Relaxed structures: PbSiPAs

In PbSiPAs, every Pb atom was replaced by Mg, Ge or Sn. Each began in the structure of PbSiPAs, and the atoms and the lattice relaxed within its symmetry.

PbSiPAs (R3m), unstable to distortion according to a learned potential, relaxed in rev-vdW-DF2 (VASP):
{"group": "R3m", "cell": {"a": 3.435, "c": 27.56}, "sites": [["As", "3a", 0, 0, 0.5357], ["P", "3a", 0, 0, 0.9939], ["Pb", "3a", 0, 0, 0.0991], ["Si", "3a", 0, 0, 0.6213]]}

MgSiPAs (R3m), relaxed in rev-vdW-DF2 (VASP):
{"group": "R3m", "cell": {"a": 3.942, "c": 20.238}, "sites": [["As", "3a", 0, 0, 0.5082], ["Mg", "3a", 0, 0, 0.1248], ["P", "3a", 0, 0, 0.9969], ["Si", "3a", 0, 0, 0.6201]]}
